Relaxed structures: HfS3

In HfS3, one Hf atom in 8 was replaced by Co or Ni. All runs used one cell of 32 atoms, in which the atoms and the lattice relaxed.

Co substituting for Hf in HfS3 (P21/m), 1 in 8, spin-polarized, relaxed in r2SCAN+rVV10:
32
Lattice="-5.0779 7.1989 -0.0193 -5.0779 -7.1989 -0.0193 3.9057 0 8.9559" pbc="T T T"
S -3.368 -2.372 1.24
S -8.446 0.572 1.221
S -5.414 0.84 1.482
S -3.335 0.965 1.518
S -3.335 4.434 1.518
S -5.414 4.559 1.482
S -5.211 -2.968 1.795
S -0.133 1.168 1.814
Hf -4.464 2.7 3.047
Hf -4.353 -0.894 3.055
Hf -4.353 6.293 3.055
Co -4.773 -4.499 3.451
S -1.909 -4.499 3.916
S -6.92 -0.909 3.958
S -1.843 -0.891 3.977
S -1.904 2.7 4.039
S -4.411 -2.743 4.932
S -4.388 0.911 4.91
S -4.388 4.488 4.91
S 0.667 0.943 4.951
Hf -1.865 -2.736 5.791
Hf -6.943 0.937 5.772
Hf -1.866 0.886 5.871
Hf -1.866 4.514 5.871
S -5.9 -0.873 7.342
S -2.879 -4.499 7.401
S -0.801 -4.499 7.35
S -2.902 -0.947 7.387
S -0.823 -0.927 7.362
S 2.176 -0.853 7.406
S -2.897 2.7 7.435
S -0.818 2.7 7.397

Co substituting for Hf in HfS3 (P21/m), 1 in 8, spin-polarized, relaxed in rVV10:
32
Lattice="-5.0584 7.3169 -0.036 -5.0584 -7.3169 -0.036 3.9196 0 9.0692" pbc="T T T"
S -8.363 0.487 1.125
S -3.304 -2.316 1.161
S -5.383 0.865 1.442
S -5.383 4.623 1.442
S -3.259 1.011 1.508
S -3.259 4.477 1.508
S -5.077 -6.073 1.87
S -5.077 -3.073 1.87
Hf -4.308 -0.894 3.025
Hf -4.441 2.744 3.012
Hf -4.308 6.382 3.025
Co -4.594 -4.573 3.61
S -2.031 -4.573 3.943
S -6.885 -0.927 3.987
S -1.827 -0.902 4.023
S -1.793 2.744 4.096
S -4.385 0.956 4.914
S -4.385 4.532 4.914
S -4.401 -2.753 4.997
S 0.657 0.924 5.033
Hf -1.877 -6.374 5.869
Hf -1.877 -2.772 5.869
Hf -1.872 0.908 5.946
Hf -1.872 4.58 5.946
S -0.794 -4.573 7.416
S -5.877 -0.89 7.412
S -0.819 -0.939 7.448
S -2.899 -4.573 7.503
S -2.926 -0.963 7.472
S 2.132 -0.867 7.508
S -2.918 2.744 7.531
S -0.809 2.744 7.494

Ni substituting for Hf in HfS3 (P21/m), 1 in 8, relaxed in r2SCAN+rVV10:
32
Lattice="-5.0874 7.1734 -0.0065 -5.0874 -7.1734 -0.0065 3.9046 0 8.978" pbc="T T T"
S -5.404 -2.486 1.359
S -0.317 0.693 1.366
S -3.378 0.828 1.504
S -5.456 0.933 1.521
S -5.456 4.447 1.521
S -3.378 4.552 1.504
S -3.498 -6.029 1.824
S -3.498 -2.938 1.824
Hf -4.446 -0.905 3.096
Hf 0.642 -0.889 3.102
Hf -4.339 2.69 3.055
Ni -3.925 -4.483 3.406
S -1.875 2.69 3.938
S -6.982 -0.893 3.995
S -1.895 -0.901 4.001
S -1.825 -4.483 4.065
S -4.404 -2.763 4.924
S -4.453 0.914 4.931
S 0.683 0.97 4.93
S -4.453 4.466 4.931
Hf -1.886 0.947 5.802
Hf -1.886 4.433 5.802
Hf -1.899 -2.663 5.901
Hf -6.987 0.869 5.895
S -5.886 -0.956 7.33
S -0.798 -0.838 7.336
S -2.925 -4.483 7.444
S -0.846 -4.483 7.431
S -2.94 2.69 7.399
S -0.861 2.69 7.397
S 2.21 -0.945 7.46
S -2.877 -0.848 7.453

Ni substituting for Hf in HfS3 (P21/m), 1 in 8, relaxed in rVV10:
32
Lattice="-5.1161 7.2795 -0.0458 -5.1161 -7.2795 -0.0458 3.9959 0 9.0812" pbc="T T T"
S -5.398 -2.454 1.274
S -0.281 0.634 1.32
S -3.335 0.849 1.467
S -5.447 0.965 1.482
S -5.447 4.495 1.482
S -3.335 4.61 1.467
S -3.499 -6.112 1.802
S -3.499 -2.988 1.802
Hf -4.308 2.73 3.033
Hf -4.429 -0.907 3.066
Hf 0.687 -0.913 3.112
Ni -3.946 -4.55 3.422
S -6.984 -0.904 3.978
S -1.868 -0.916 4.024
S -1.809 2.73 3.951
S -1.804 -4.55 4.098
S -4.397 -2.781 4.94
S -4.437 0.934 4.931
S -4.437 4.525 4.931
S 0.719 0.962 4.985
Hf -1.862 0.96 5.848
Hf -1.862 4.5 5.848
Hf -1.883 -6.397 5.952
Hf -1.883 -2.702 5.952
S -5.881 -0.973 7.346
S -0.765 -0.847 7.392
S -2.932 -4.55 7.506
S -0.822 -4.55 7.502
S -2.875 -0.859 7.523
S -2.941 2.73 7.453
S -0.832 2.73 7.462
S 2.241 -0.961 7.569
